Relaxed structures: La2Ag3Cu2

One point defect at a time was put into La2Ag3Cu2: La vacancy; N interstitial. The perfect cell has 28 atoms. Its lattice was held, and the atoms relaxed.

La2Ag3Cu2 (C2/m), relaxed in r2SCAN:
{"group": "C2/m", "cell": {"a": 10.212, "b": 4.254, "c": 6.978, "beta": 100.22}, "sites": [["Ag", "2a", 0, 0, 0], ["Ag", "4i", 0.1877, 0.5, 0.865], ["Cu", "4i", 0.0814, 0, 0.6545], ["La", "4i", 0.1255, 0.5, 0.3253]]}

La2Ag3Cu2 (C2/m), relaxed in PBEsol:
{"group": "C2/m", "cell": {"a": 10.087, "b": 4.167, "c": 6.909, "beta": 100.14}, "sites": [["Ag", "2a", 0, 0, 0], ["Ag", "4i", 0.188, 0.5, 0.8686], ["Cu", "4i", 0.082, 0, 0.6544], ["La", "4i", 0.1261, 0.5, 0.3262]]}

A neutral La vacancy in La2Ag3Cu2 (C2/m), 28-atom cell, relaxed in r2SCAN:
27
Lattice="-1.0954 4.254 6.8917 -1.0954 -4.254 6.8917 10.2103 0 -0.2112" pbc="T T T"
Ag -0.012 0 0.075
Ag 2.977 0 0.778
La 5.912 0 1.97
Cu 8.995 0 2.276
Cu 5.146 -2.006 4.251
Cu 5.146 2.006 4.251
La 8.171 -2.063 4.51
La 8.171 2.063 4.51
Cu 0.178 0 4.644
Ag 5.968 0 5.767
Ag 1.001 -2.119 5.974
Ag 1.001 2.119 5.974
Ag 3.931 -1.905 6.604
Ag 3.931 1.905 6.604
Ag -1.043 0 7.038
Ag 7.099 -2.119 7.7
Ag 1.876 0 7.688
Ag 7.099 2.119 7.7
Cu 2.813 -2.075 9.038
La 4.984 0 9.008
Cu 2.813 2.075 9.038
Cu 7.957 0 9.188
La -0.116 -2.197 9.303
La -0.116 2.197 9.303
Cu -0.924 0 11.473
La 2.094 0 11.461
Ag 5.019 0 12.647

A neutral La vacancy in La2Ag3Cu2 (C2/m), 28-atom cell, relaxed in PBEsol:
27
Lattice="-1.0785 4.1668 6.8241 -1.0785 -4.1668 6.8241 10.0848 0 -0.204" pbc="T T T"
Ag -0.001 0 0.056
Ag 2.97 0 0.763
La 5.862 0 1.971
Cu 8.879 0 2.239
Cu 5.096 -1.954 4.248
Cu 5.096 1.954 4.248
La 8.073 -2.033 4.448
La 8.073 2.033 4.448
Cu 0.183 0 4.56
Ag 5.949 0 5.783
Ag 0.979 -2.076 5.928
Ag 0.979 2.076 5.928
Ag 3.892 -1.886 6.574
Ag 3.892 1.886 6.574
Ag -1.031 0 6.934
Ag 7.001 -2.082 7.585
Ag 1.864 0 7.61
Ag 7.001 2.082 7.585
La 4.914 0 8.936
Cu 2.776 -2.043 8.989
Cu 2.776 2.043 8.989
Cu 7.845 0 9.07
La -0.114 -2.144 9.189
La -0.114 2.144 9.189
Cu -0.911 0 11.336
La 2.061 0 11.358
Ag 4.942 0 12.55

A neutral N interstitial in La2Ag3Cu2 (C2/m), 28-atom cell, relaxed in r2SCAN:
29
Lattice="-1.0954 4.254 6.8917 -1.0954 -4.254 6.8917 10.2103 0 -0.2112" pbc="T T T"
Ag 10.181 0.018 -0.18
Ag 3.03 0.032 0.836
La 6.05 0.043 2.086
Cu 8.976 0.019 2.215
N 2.729 -2.127 3.718
Cu 5.279 -2.127 4.34
La 8.11 -2.127 4.435
Cu 5.255 2.127 4.367
Cu 0.057 0.05 4.539
La 8.164 2.127 4.513
La 3.06 -0.051 4.58
Ag 6.059 0 5.815
Ag 0.834 -2.127 6.021
Ag 0.937 2.127 5.998
Ag 9.085 -0.018 6.712
Ag 4.059 -2.127 6.802
Ag 4.085 2.127 6.809
Ag 7.069 -2.127 7.622
Ag 1.935 -0.032 7.727
Ag 7.023 2.127 7.667
La 4.954 -0.043 8.978
La -0.211 -2.127 9.14
Cu 7.881 -0.019 9.106
Cu 2.856 2.127 9.094
Cu 2.766 -2.127 9.197
La -0.203 2.127 9.199
Cu -1.038 -0.05 11.431
La 1.964 0.051 11.472
Ag 4.964 0 12.707

A neutral N interstitial in La2Ag3Cu2 (C2/m), 28-atom cell, relaxed in PBEsol:
29
Lattice="-1.0785 4.1668 6.8241 -1.0785 -4.1668 6.8241 10.0848 0 -0.204" pbc="T T T"
Ag 2.997 0.026 0.814
La 5.975 0.047 2.086
Cu 8.858 0.02 2.188
N 2.705 -2.083 3.701
Cu 5.195 -2.083 4.316
Cu 5.204 2.083 4.343
La 8.017 -2.083 4.383
Cu 0.071 0.049 4.48
La 3.028 -0.016 4.545
La 8.068 2.083 4.463
Ag 5.992 -0.007 5.788
Ag 0.846 -2.083 5.959
Ag 0.916 2.083 5.962
Ag 8.979 -4.15 6.64
Ag 8.979 -0.017 6.64
Ag 3.99 -2.083 6.74
Ag 4.04 2.083 6.757
Ag 6.983 -2.083 7.527
Ag 1.919 -0.026 7.638
Ag 6.938 2.083 7.571
La 4.897 -0.047 8.91
La -0.199 -2.083 9.039
Cu 7.78 -0.02 9.012
Cu 2.812 2.083 9.009
Cu 2.736 -2.083 9.114
La -0.201 2.083 9.106
Cu -1.007 -0.049 11.304
La 1.95 0.016 11.369
Ag 4.914 0.007 12.612
